Relaxed structures: In3GaTeSe3

The amount of As in In3GaTeSe3 was varied, by putting it in place of one Se atom (site 3 of 3) in cells of 32 and 16 atoms. In each cell the atoms and the lattice relaxed.

As substituting for Se (site 3 of 3) in In3GaTeSe3 (P3m1), 8.33% As, spin-polarized, relaxed in PBE+D3(BJ) (VASP):
{"group": "P3m1", "cell": {"a": 8.158, "c": 16.281}, "sites": [["As", "1a", 0, 0, 0.3311], ["Ga", "1b", "1/3", "2/3", 0.5776], ["Ga", "3d", 0.3331, 0.1665, 0.5752], ["In", "1a", 0, 0, 0.0893], ["In", "1a", 0, 0, 0.9175], ["In", "1b", "1/3", "2/3", 0.4163], ["In", "3d", 0.0003, 0.5002, 0.9184], ["In", "3d", 0.0008, 0.5004, 0.0904], ["In", "3d", 0.3165, 0.1583, 0.4131], ["Se", "1c", "2/3", "1/3", 0.1665], ["Se", "1c", "2/3", "1/3", 0.8408], ["Se", "3d", 0.166, 0.332, 0.167], ["Se", "3d", 0.1669, 0.3338, 0.8401], ["Se", "3d", 0.5009, 0.0017, 0.3438], ["Te", "1a", 0, 0, 0.6542], ["Te", "3d", 0.5006, 0.0012, 0.6542]]}

As substituting for Se (site 3 of 3) in In3GaTeSe3 (P3m1), 16.7% As, spin-polarized, relaxed in PBE+D3(BJ) (VASP):
16
Lattice="2.0339 -3.5228 0 -4.0677 0 0 0 0 -32.6649" pbc="T T T"
In -2.034 -1.174 -31.431
Se 0 -2.349 -30.149
Te -2.034 -1.174 -27.075
Ga 0 0 -25.792
In 0 0 -23.171
Se -2.034 -1.174 -21.905
Se 0 -2.349 -18.99
In -2.034 -1.174 -17.727
In -2.034 -1.174 -14.931
Se 0 -2.349 -13.655
Te -2.034 -1.174 -10.601
Ga 0 0 -9.318
In 0 0 -6.647
As -2.034 -1.174 -5.522
Se 0 -2.349 -2.839
In -2.034 -1.174 -1.566
